HfNb3N4 (I4/mmm)

HfNb3N4 was modelled from HfTi3N4 (I4/mmm; itself made from TiN by substitution) by replacing Ti by Nb.

r2SCAN: meta-GGA DFT (our DFT code), gave the structure
HSE06: hybrid DFT (our DFT code), relaxed for itself
PBEsol: plane-wave DFT (our DFT code), relaxed for itself
MACE-MPA-0: machine-learned potential, relaxed for itself

Computing times, on virtual CPUs of a shared AMD EPYC server
Method | k-points | One run
r2SCAN (our DFT code) | 12×12×12 | 65 s on 1 CPU
r2SCAN (VASP) | 12×12×12 | not given
PBEsol (our DFT code) | 12×12×12 | 51 s on 1 CPU
r2SCAN+D3(BJ) (our DFT code) | 12×12×12 | 43 s on 1 CPU
HSE06 (our DFT code) | 10×10×10 | 42 s on 12 CPUs
MACE-MPA-0 | n/a | under 1 s on 1 CPU
One run is the wall time to compute the 8-atom cell from scratch, at fixed geometry with those k-points, plus any analysis of its bands, orbitals and charges, which differs between methods.

A machine-learned potential finds that this structure, once disturbed, distorts and gains at least 35 meV per atom. HSE06 tends to make a metal's bands too wide and its moments too large, so a GGA is often nearer to measurement. The density of states is a broadened average over interpolated bands, and can be 20% or more from the value at the Fermi level itself.

The crystal is tetragonal, I4/mmm (No. 139), with a = 4.439 Å, c = 8.892 Å. Its sites are N 4c (0, 1/2, 0), 4e (0, 0, 0.249); Nb 4d (0, 1/2, 1/4), 2b (0, 0, 1/2); Hf 2a (0, 0, 0).

At 0 K, PBEsol finds it unstable, with imaginary vibration at the zone centre (down to 124i cm⁻¹).

Property | Method and value
Formation energy (eV/atom) | r2SCAN gives −1.307, HSE06 gives −1.216, PBEsol gives −1.344, MACE-MPA-0 gives −1.151
Volume per atom (Å³) | r2SCAN gives 10.95, HSE06 gives 10.77, PBEsol gives 10.73, MACE-MPA-0 gives 11.21
Density of states at E_F (states/eV per atom) | r2SCAN gives 0.46, HSE06 gives 0.39, PBEsol gives 0.46

It has no band gap in r2SCAN, and the states at the Fermi level are mainly Nb d. It has none in HSE06 either.